Hexagonal Ni6HfGe4 from first principles

The starting structure is a calculated one from the Alexandria database (agm003661229).

How was it computed?
The geometry is from r2SCAN (our DFT code, 500 eV cutoff) under symmetry constraints. Values from the hybrid HSE06 (our DFT code) and PBEsol (our DFT code) follow a separate relaxation.

Computing times, on virtual CPUs of a shared AMD EPYC server
Method | k-points | One run
r2SCAN (our DFT code) | 5×5×8 | 63 s on 1 CPU
PBEsol (our DFT code) | 5×5×8 | 38 s on 1 CPU
r2SCAN (our DFT code, second run) | 5×5×8 | 47 s on 1 CPU
HSE06 (our DFT code) | 5×5×8 | 72 s on 6 CPUs
One run is the wall time to compute the 11-atom cell from scratch, at fixed geometry with those k-points, plus any analysis of its bands, orbitals and charges, which differs between methods.

The properties listed below are for a state with no moment on Ni. HSE06 tends to make a metal's bands too wide and its moments too large, so a GGA is often nearer to measurement. The density of states is a broadened average over interpolated bands, and can be 20% or more from the value at the Fermi level itself.

What does the calculation predict?
Formation energy (eV/atom): r2SCAN gives −0.383, HSE06 gives −0.449, PBEsol gives −0.468
Volume per atom (Å³): r2SCAN gives 12.96, HSE06 gives 12.91, PBEsol gives 12.83
Bulk modulus (GPa): r2SCAN gives 181, PBEsol gives 186
Density of states within 0.4 eV of E_F (states/eV per atom): r2SCAN gives 0.48, HSE06 gives 0.35, PBEsol gives 0.50
Shear modulus (GPa): r2SCAN gives 62, PBEsol gives 62
Debye temperature from elasticity (K): r2SCAN gives 362, PBEsol gives 362

It has no band gap in r2SCAN. It has none in HSE06 either. VdW-DF2 in the program VASP disagrees on the volume per atom, giving 14.53 Å³.

What is known of its stability?
At 0 K, PBEsol finds no imaginary vibration at the zone centre.

Where are the atoms?
data_Ni6HfGe4
_symmetry_space_group_name_H-M 'P-6m2'
_symmetry_Int_Tables_number 187
_cell_length_a 6.745
_cell_length_b 6.745
_cell_length_c 3.618
_cell_angle_alpha 90
_cell_angle_beta 90
_cell_angle_gamma 120
loop_
_atom_site_label
_atom_site_fract_x
_atom_site_fract_y
_atom_site_fract_z
Ni1 0.2025 0.4049 0
Ni2 0.2635 0.1317 0.5
Ge1 0 0 0
Ge2 0.0434 0.5217 0.5
Hf1 0.6667 0.3333 0